Relaxed structures: Li2PdAl

One point defect at a time was put into Li2PdAl: Li vacancy (next to 4 Al and 4 Li); Al vacancy. The perfect cell has 64 atoms. Its lattice was held, and the atoms relaxed.

A neutral Li vacancy (next to 4 Al and 4 Li) in Li2PdAl (F-43m), 64-atom cell, relaxed in PBEsol (VASP):
{"group": "I-43m", "cell": {"a": 12.07}, "sites": [["Al", "8c", 0.1051, 0.1051, 0.1051], ["Al", "24g", 0.1247, 0.3735, 0.3735], ["Li", "6b", 0, 0, 0.5], ["Li", "8c", 0.1261, 0.1261, 0.8739], ["Li", "24g", 0.0045, 0.2454, 0.2454], ["Li", "24g", 0.1226, 0.3736, 0.6264], ["Pd", "8c", 0.2479, 0.2479, 0.2479], ["Pd", "12d", 0, 0.25, 0.5], ["Pd", "12e", 0, 0, 0.256]]}

A neutral Al vacancy in Li2PdAl (F-43m), 64-atom cell, relaxed in PBEsol (VASP):
{"group": "I-43m", "cell": {"a": 12.07}, "sites": [["Al", "6b", 0, 0, 0.5], ["Al", "24g", 0.0056, 0.2464, 0.7536], ["Li", "8c", 0.092, 0.092, 0.908], ["Li", "8c", 0.2407, 0.2407, 0.7593], ["Li", "12d", 0, 0.25, 0.5], ["Li", "12e", 0, 0, 0.2583], ["Li", "24g", 0.1256, 0.3735, 0.6265], ["Pd", "8c", 0.1363, 0.1363, 0.1363], ["Pd", "24g", 0.1214, 0.3736, 0.3736]]}
